Relaxed structures: Sn3TeSe8

Shear strain was applied to Sn3TeSe8 between [11-20] and [0001]. The strain is the decrease of the right angle between them, in hundredths of a radian. Indices refer to the conventional cell of the ordered crystal (R-3m). Only the atoms relaxed in the strained cells.

Sn3TeSe8 (R-3m), relaxed in BEEF-vdW (VASP):
{"group": "R-3m", "cell": {"a": 7.854, "c": 20.511}, "sites": [["Se", "6c", 0, 0, 0.2559], ["Se", "18h", 0.0093, 0.5046, 0.2538], ["Sn", "9e", 0, 0.5, 0], ["Te", "3a", 0, 0, 0]]}

Sn3TeSe8 (R-3m), relaxed in r2SCAN+D3(BJ)-ATM (our DFT code):
{"group": "R-3m", "cell": {"a": 7.711, "c": 19.022}, "sites": [["Se", "6c", 0, 0, 0.2514], ["Se", "18h", 0.0097, 0.5049, 0.2488], ["Sn", "9e", 0, 0.5, 0], ["Te", "3a", 0, 0, 0]]}

Sn3TeSe8 (R-3m), relaxed in HSE06+D3(BJ) (our DFT code):
{"group": "R-3m", "cell": {"a": 7.601, "c": 18.149}, "sites": [["Se", "6c", 0, 0, 0.2518], ["Se", "18h", 0.0086, 0.5043, 0.7452], ["Sn", "9d", 0, 0.5, 0.5], ["Te", "3b", 0, 0, 0.5]]}

Sn3TeSe8 (R-3m), relaxed in vdW-DF-cx (SIESTA):
{"group": "R-3m", "cell": {"a": 7.771, "c": 18.29}, "sites": [["Se", "6c", 0, 0, 0.2536], ["Se", "18h", 0.009, 0.5045, 0.7431], ["Sn", "9d", 0, 0.5, 0.5], ["Te", "3b", 0, 0, 0.5]]}

Sn3TeSe8 (R-3m), +0.75% shear strain between [11-20] and [0001], relaxed in r2SCAN+D3(BJ) (our DFT code):
{"group": "P-1", "cell": {"a": 7.682, "b": 7.702, "c": 7.702, "alpha": 60.0, "beta": 60.11, "gamma": 89.82}, "sites": [["Se", "2i", 0.2476, 0.2478, 0.003], ["Se", "2i", 0.2555, 0.7552, 0.9881], ["Se", "2i", 0.2555, 0.7552, 0.5026], ["Se", "2i", 0.2555, 0.2406, 0.5027], ["Sn", "1a", 0, 0, 0], ["Sn", "1b", 0, 0, 0.5], ["Sn", "1c", 0, 0.5, 0], ["Te", "1g", 0, 0.5, 0.5]]}

Sn3TeSe8 (R-3m), +0.75% shear strain between [11-20] and [0001], relaxed in rVV10 (our DFT code):
{"group": "P-1", "cell": {"a": 7.657, "b": 7.681, "c": 7.705, "alpha": 61.74, "beta": 61.84, "gamma": 61.95}, "sites": [["Se", "2i", 0.2387, 0.7402, 0.754], ["Se", "2i", 0.2387, 0.2525, 0.2417], ["Se", "2i", 0.249, 0.2598, 0.7583], ["Se", "2i", 0.254, 0.7526, 0.2512], ["Sn", "1a", 0, 0, 0], ["Sn", "1e", 0.5, 0.5, 0], ["Sn", "1g", 0, 0.5, 0.5], ["Te", "1f", 0.5, 0, 0.5]]}

Sn3TeSe8 (R-3m), +0.75% shear strain between [11-20] and [0001], relaxed in BEEF-vdW (VASP):
{"group": "P-1", "cell": {"a": 7.854, "b": 7.854, "c": 8.179, "alpha": 61.51, "beta": 89.82, "gamma": 60.0}, "sites": [["Se", "2i", 0.2354, 0.5137, 0.2387], ["Se", "2i", 0.2426, 0.0133, 0.2323], ["Se", "2i", 0.2507, 0.4863, 0.7613], ["Se", "2i", 0.2507, 0.0002, 0.7613], ["Sn", "1a", 0, 0, 0], ["Sn", "1c", 0, 0.5, 0], ["Sn", "1d", 0.5, 0, 0], ["Te", "1e", 0.5, 0.5, 0]]}

Sn3TeSe8 (R-3m), +0.75% shear strain between [11-20] and [0001], relaxed in r2SCAN+D3(BJ)-ATM (our DFT code):
{"group": "P-1", "cell": {"a": 7.711, "b": 7.711, "c": 7.724, "alpha": 60.26, "beta": 89.82, "gamma": 60.0}, "sites": [["Se", "2i", 0.2399, 0.504, 0.2535], ["Se", "2i", 0.2454, 0.496, 0.7465], ["Se", "2i", 0.2454, 0.0106, 0.7465], ["Se", "2i", 0.2472, 0.0042, 0.2457], ["Sn", "1a", 0, 0, 0], ["Sn", "1c", 0, 0.5, 0], ["Sn", "1d", 0.5, 0, 0], ["Te", "1e", 0.5, 0.5, 0]]}

Sn3TeSe8 (R-3m), +0.75% shear strain between [11-20] and [0001], relaxed in HSE06+D3(BJ) (our DFT code):
{"group": "P-1", "cell": {"a": 7.451, "b": 7.474, "c": 7.497, "alpha": 61.03, "beta": 61.13, "gamma": 61.23}, "sites": [["Se", "2i", 0.2394, 0.7408, 0.7554], ["Se", "2i", 0.2395, 0.2539, 0.2423], ["Se", "2i", 0.2476, 0.2591, 0.7576], ["Se", "2i", 0.2531, 0.7518, 0.2504], ["Sn", "1a", 0, 0, 0], ["Sn", "1e", 0.5, 0.5, 0], ["Sn", "1g", 0, 0.5, 0.5], ["Te", "1f", 0.5, 0, 0.5]]}

Sn3TeSe8 (R-3m), +0.75% shear strain between [11-20] and [0001], relaxed in vdW-DF-cx (SIESTA):
{"group": "P-1", "cell": {"a": 7.546, "b": 7.57, "c": 7.593, "alpha": 61.67, "beta": 61.77, "gamma": 61.88}, "sites": [["Se", "2i", 0.237, 0.2521, 0.24], ["Se", "2i", 0.237, 0.7386, 0.7536], ["Se", "2i", 0.2494, 0.2615, 0.7598], ["Se", "2i", 0.2552, 0.7535, 0.2521], ["Sn", "1a", 0, 0, 0], ["Sn", "1e", 0.5, 0.5, 0], ["Sn", "1g", 0, 0.5, 0.5], ["Te", "1f", 0.5, 0, 0.5]]}

Sn3TeSe8 (R-3m), +1.5% shear strain between [11-20] and [0001], relaxed in r2SCAN+D3(BJ) (our DFT code):
{"group": "P-1", "cell": {"a": 7.658, "b": 7.703, "c": 7.703, "alpha": 60.0, "beta": 60.22, "gamma": 89.65}, "sites": [["Se", "2i", 0.2476, 0.2464, 0.0044], ["Se", "2i", 0.2555, 0.7537, 0.9896], ["Se", "2i", 0.2555, 0.7538, 0.5041], ["Se", "2i", 0.2555, 0.2391, 0.5041], ["Sn", "1a", 0, 0, 0], ["Sn", "1b", 0, 0, 0.5], ["Sn", "1c", 0, 0.5, 0], ["Te", "1g", 0, 0.5, 0.5]]}

Sn3TeSe8 (R-3m), +1.5% shear strain between [11-20] and [0001], relaxed in BEEF-vdW (VASP):
{"group": "P-1", "cell": {"a": 7.854, "b": 7.854, "c": 8.154, "alpha": 61.62, "beta": 89.64, "gamma": 60.0}, "sites": [["Se", "2i", 0.2339, 0.5152, 0.2387], ["Se", "2i", 0.2411, 0.0148, 0.2323], ["Se", "2i", 0.2522, 0.4848, 0.7613], ["Se", "2i", 0.2523, 0.9986, 0.7613], ["Sn", "1a", 0, 0, 0], ["Sn", "1c", 0, 0.5, 0], ["Sn", "1d", 0.5, 0, 0], ["Te", "1e", 0.5, 0.5, 0]]}

Sn3TeSe8 (R-3m), +1.5% shear strain between [11-20] and [0001], relaxed in r2SCAN+D3(BJ)-ATM (our DFT code):
{"group": "P-1", "cell": {"a": 7.7, "b": 7.711, "c": 7.711, "alpha": 60.0, "beta": 60.36, "gamma": 89.65}, "sites": [["Se", "2i", 0.2458, 0.2457, 0.0056], ["Se", "2i", 0.2535, 0.7531, 0.9909], ["Se", "2i", 0.2535, 0.7531, 0.5055], ["Se", "2i", 0.2535, 0.2383, 0.5055], ["Sn", "1a", 0, 0, 0], ["Sn", "1b", 0, 0, 0.5], ["Sn", "1c", 0, 0.5, 0], ["Te", "1g", 0, 0.5, 0.5]]}

Sn3TeSe8 (R-3m), +2.25% shear strain between [11-20] and [0001], relaxed in r2SCAN+D3(BJ) (our DFT code):
{"group": "P-1", "cell": {"a": 7.635, "b": 7.703, "c": 7.703, "alpha": 60.0, "beta": 60.32, "gamma": 89.47}, "sites": [["Se", "2i", 0.2476, 0.2449, 0.0058], ["Se", "2i", 0.2554, 0.7522, 0.9912], ["Se", "2i", 0.2555, 0.7523, 0.5055], ["Se", "2i", 0.2556, 0.2376, 0.5056], ["Sn", "1a", 0, 0, 0], ["Sn", "1b", 0, 0, 0.5], ["Sn", "1c", 0, 0.5, 0], ["Te", "1g", 0, 0.5, 0.5]]}

Sn3TeSe8 (R-3m), +2.25% shear strain between [11-20] and [0001], relaxed in rVV10 (our DFT code):
{"group": "P-1", "cell": {"a": 7.61, "b": 7.682, "c": 7.753, "alpha": 61.52, "beta": 61.84, "gamma": 62.16}, "sites": [["Se", "2i", 0.2358, 0.2524, 0.2447], ["Se", "2i", 0.2358, 0.7399, 0.7569], ["Se", "2i", 0.2519, 0.2599, 0.7551], ["Se", "2i", 0.2568, 0.7529, 0.2482], ["Sn", "1a", 0, 0, 0], ["Sn", "1e", 0.5, 0.5, 0], ["Sn", "1g", 0, 0.5, 0.5], ["Te", "1f", 0.5, 0, 0.5]]}

Sn3TeSe8 (R-3m), +2.25% shear strain between [11-20] and [0001], relaxed in BEEF-vdW (VASP):
{"group": "P-1", "cell": {"a": 7.854, "b": 7.854, "c": 8.129, "alpha": 61.73, "beta": 89.46, "gamma": 60.0}, "sites": [["Se", "2i", 0.2323, 0.5167, 0.2387], ["Se", "2i", 0.2396, 0.0162, 0.2324], ["Se", "2i", 0.2538, 0.4832, 0.7613], ["Se", "2i", 0.2538, 0.9971, 0.7613], ["Sn", "1a", 0, 0, 0], ["Sn", "1c", 0, 0.5, 0], ["Sn", "1d", 0.5, 0, 0], ["Te", "1e", 0.5, 0.5, 0]]}

Sn3TeSe8 (R-3m), +2.25% shear strain between [11-20] and [0001], relaxed in r2SCAN+D3(BJ)-ATM (our DFT code):
{"group": "P-1", "cell": {"a": 7.677, "b": 7.711, "c": 7.711, "alpha": 60.0, "beta": 60.47, "gamma": 89.47}, "sites": [["Se", "2i", 0.2458, 0.2443, 0.007], ["Se", "2i", 0.2535, 0.7515, 0.9924], ["Se", "2i", 0.2535, 0.7516, 0.507], ["Se", "2i", 0.2536, 0.2368, 0.507], ["Sn", "1a", 0, 0, 0], ["Sn", "1b", 0, 0, 0.5], ["Sn", "1c", 0, 0.5, 0], ["Te", "1g", 0, 0.5, 0.5]]}

Sn3TeSe8 (R-3m), +2.25% shear strain between [11-20] and [0001], relaxed in HSE06+D3(BJ) (our DFT code):
{"group": "P-1", "cell": {"a": 7.405, "b": 7.474, "c": 7.543, "alpha": 60.82, "beta": 61.12, "gamma": 61.44}, "sites": [["Se", "2i", 0.2366, 0.7406, 0.7583], ["Se", "2i", 0.2366, 0.2538, 0.2452], ["Se", "2i", 0.2505, 0.2591, 0.7546], ["Se", "2i", 0.2558, 0.752, 0.2476], ["Sn", "1a", 0, 0, 0], ["Sn", "1e", 0.5, 0.5, 0], ["Sn", "1g", 0, 0.5, 0.5], ["Te", "1f", 0.5, 0, 0.5]]}

Sn3TeSe8 (R-3m), +2.25% shear strain between [11-20] and [0001], relaxed in vdW-DF-cx (SIESTA):
{"group": "P-1", "cell": {"a": 7.499, "b": 7.57, "c": 7.64, "alpha": 61.45, "beta": 61.77, "gamma": 62.09}, "sites": [["Se", "2i", 0.2342, 0.7381, 0.7568], ["Se", "2i", 0.2344, 0.2521, 0.2428], ["Se", "2i", 0.2526, 0.2613, 0.7569], ["Se", "2i", 0.2572, 0.7539, 0.2497], ["Sn", "1a", 0, 0, 0], ["Sn", "1e", 0.5, 0.5, 0], ["Sn", "1g", 0, 0.5, 0.5], ["Te", "1f", 0.5, 0, 0.5]]}
